Relaxed structures: Ba2ZrSnO6

Biaxial strain was applied to Ba2ZrSnO6 in the (001) plane. Positive strain is tensile. The atoms and the rest of the lattice relaxed, so that the only stress is the imposed one.

Ba2ZrSnO6 (P4/mmm), -1.2% biaxial strain in the (001) plane, relaxed in PBE:
{"group": "P4/mmm", "cell": {"a": 4.163, "c": 8.416}, "sites": [["Ba", "2h", 0.5, 0.5, 0.2468], ["O", "2e", 0, 0.5, 0.5], ["O", "2f", 0, 0.5, 0], ["O", "2g", 0, 0, 0.2479], ["Sn", "1a", 0, 0, 0], ["Zr", "1b", 0, 0, 0.5]]}

Ba2ZrSnO6 (P4/mmm), +1.2% biaxial strain in the (001) plane, relaxed in PBE:
{"group": "P4/mmm", "cell": {"a": 4.264, "c": 8.3}, "sites": [["Ba", "2h", 0.5, 0.5, 0.2467], ["O", "2e", 0, 0.5, 0.5], ["O", "2f", 0, 0.5, 0], ["O", "2g", 0, 0, 0.2479], ["Sn", "1a", 0, 0, 0], ["Zr", "1b", 0, 0, 0.5]]}

Ba2ZrSnO6 (P4/mmm), +2.4% biaxial strain in the (001) plane, relaxed in PBE:
{"group": "P4/mmm", "cell": {"a": 4.314, "c": 8.249}, "sites": [["Ba", "2h", 0.5, 0.5, 0.2466], ["O", "2e", 0, 0.5, 0.5], ["O", "2f", 0, 0.5, 0], ["O", "2g", 0, 0, 0.2479], ["Sn", "1a", 0, 0, 0], ["Zr", "1b", 0, 0, 0.5]]}

Ba2ZrSnO6 (P4/mmm), +2.4% biaxial strain in the (001) plane, other dimensions held, relaxed in PBE:
{"group": "P4/mmm", "cell": {"a": 4.314, "c": 8.356}, "sites": [["Ba", "2h", 0.5, 0.5, 0.2465], ["O", "2e", 0, 0.5, 0.5], ["O", "2f", 0, 0.5, 0], ["O", "2g", 0, 0, 0.248], ["Sn", "1a", 0, 0, 0], ["Zr", "1b", 0, 0, 0.5]]}
